Relaxed structures: ZrTa3C4

A uniaxial stress strained ZrTa3C4 along [100]. Positive strain is tensile. Indices refer to the conventional cell of the ordered crystal (C2/m). On the cubic axes of the simpler crystal in which Zr and Ta aren't told apart, [100] is of the type <332>. The atoms and the rest of the lattice relaxed, so that the only stress is the imposed one.

ZrTa3C4 (C2/m), relaxed in r2SCAN (VASP):
{"group": "C2/m", "cell": {"a": 10.612, "b": 3.194, "c": 5.54, "beta": 100.09}, "sites": [["C", "4i", 0.1267, 0.5, 0.8829], ["C", "4i", 0.1298, 0, 0.369], ["Ta", "2a", 0, 0, 0], ["Ta", "4i", 0.249, 0, 0.751], ["Zr", "2d", 0, 0.5, 0.5]]}

ZrTa3C4 (C2/m), relaxed in PBEsol (VASP):
{"group": "C2/m", "cell": {"a": 10.545, "b": 3.175, "c": 5.505, "beta": 100.08}, "sites": [["C", "4i", 0.1265, 0.5, 0.8824], ["C", "4i", 0.1296, 0, 0.3694], ["Ta", "2a", 0, 0, 0], ["Ta", "4i", 0.2487, 0, 0.7507], ["Zr", "2d", 0, 0.5, 0.5]]}

ZrTa3C4 (C2/m), -1.6% uniaxial strain along [100], relaxed in r2SCAN (VASP):
{"group": "C2/m", "cell": {"a": 10.442, "b": 3.21, "c": 5.556, "beta": 99.97}, "sites": [["C", "4i", 0.1266, 0.5, 0.883], ["C", "4i", 0.1298, 0, 0.369], ["Ta", "2a", 0, 0, 0], ["Ta", "4i", 0.249, 0, 0.7514], ["Zr", "2d", 0, 0.5, 0.5]]}

ZrTa3C4 (C2/m), -1.6% uniaxial strain along [100], relaxed in PBEsol (VASP):
{"group": "C2/m", "cell": {"a": 10.377, "b": 3.192, "c": 5.522, "beta": 99.98}, "sites": [["C", "4i", 0.1265, 0.5, 0.8825], ["C", "4i", 0.1296, 0, 0.3694], ["Ta", "2a", 0, 0, 0], ["Ta", "4i", 0.2487, 0, 0.751], ["Zr", "2d", 0, 0.5, 0.5]]}

ZrTa3C4 (C2/m), -0.8% uniaxial strain along [100], relaxed in r2SCAN (VASP):
{"group": "C2/m", "cell": {"a": 10.527, "b": 3.202, "c": 5.548, "beta": 100.03}, "sites": [["C", "4i", 0.1266, 0.5, 0.8829], ["C", "4i", 0.1298, 0, 0.369], ["Ta", "2a", 0, 0, 0], ["Ta", "4i", 0.249, 0, 0.7512], ["Zr", "2d", 0, 0.5, 0.5]]}

ZrTa3C4 (C2/m), -0.8% uniaxial strain along [100], relaxed in PBEsol (VASP):
{"group": "C2/m", "cell": {"a": 10.461, "b": 3.183, "c": 5.513, "beta": 100.02}, "sites": [["C", "4i", 0.1265, 0.5, 0.8824], ["C", "4i", 0.1296, 0, 0.3694], ["Ta", "2a", 0, 0, 0], ["Ta", "4i", 0.2487, 0, 0.7508], ["Zr", "2d", 0, 0.5, 0.5]]}

ZrTa3C4 (C2/m), +0.8% uniaxial strain along [100], relaxed in r2SCAN (VASP):
{"group": "C2/m", "cell": {"a": 10.697, "b": 3.187, "c": 5.532, "beta": 100.17}, "sites": [["C", "4i", 0.1267, 0.5, 0.8829], ["C", "4i", 0.1298, 0, 0.369], ["Ta", "2a", 0, 0, 0], ["Ta", "4i", 0.249, 0, 0.7509], ["Zr", "2d", 0, 0.5, 0.5]]}

ZrTa3C4 (C2/m), +0.8% uniaxial strain along [100], relaxed in PBEsol (VASP):
{"group": "C2/m", "cell": {"a": 10.63, "b": 3.167, "c": 5.497, "beta": 100.14}, "sites": [["C", "4i", 0.1266, 0.5, 0.8824], ["C", "4i", 0.1297, 0, 0.3694], ["Ta", "2a", 0, 0, 0], ["Ta", "4i", 0.2487, 0, 0.7505], ["Zr", "2d", 0, 0.5, 0.5]]}

ZrTa3C4 (C2/m), +1.6% uniaxial strain along [100], relaxed in r2SCAN (VASP):
{"group": "C2/m", "cell": {"a": 10.782, "b": 3.18, "c": 5.525, "beta": 100.24}, "sites": [["C", "4i", 0.1268, 0.5, 0.8829], ["C", "4i", 0.1299, 0, 0.369], ["Ta", "2a", 0, 0, 0], ["Ta", "4i", 0.249, 0, 0.7507], ["Zr", "2d", 0, 0.5, 0.5]]}

ZrTa3C4 (C2/m), +1.6% uniaxial strain along [100], relaxed in PBEsol (VASP):
{"group": "C2/m", "cell": {"a": 10.714, "b": 3.16, "c": 5.489, "beta": 100.21}, "sites": [["C", "4i", 0.1266, 0.5, 0.8824], ["C", "4i", 0.1297, 0, 0.3694], ["Ta", "2a", 0, 0, 0], ["Ta", "4i", 0.2486, 0, 0.7504], ["Zr", "2d", 0, 0.5, 0.5]]}

ZrTa3C4 (C2/m), +1.6% uniaxial strain along [100], other dimensions held, relaxed in r2SCAN (VASP):
{"group": "C2/m", "cell": {"a": 10.782, "b": 3.195, "c": 5.543, "beta": 100.25}, "sites": [["C", "4i", 0.1268, 0.5, 0.883], ["C", "4i", 0.1299, 0, 0.369], ["Ta", "2a", 0, 0, 0], ["Ta", "4i", 0.2491, 0, 0.7508], ["Zr", "2d", 0, 0.5, 0.5]]}

ZrTa3C4 (C2/m), +1.6% uniaxial strain along [100], other dimensions held, relaxed in PBEsol (VASP):
{"group": "C2/m", "cell": {"a": 10.714, "b": 3.175, "c": 5.507, "beta": 100.24}, "sites": [["C", "4i", 0.1266, 0.5, 0.8825], ["C", "4i", 0.1297, 0, 0.3694], ["Ta", "2a", 0, 0, 0], ["Ta", "4i", 0.2487, 0, 0.7505], ["Zr", "2d", 0, 0.5, 0.5]]}
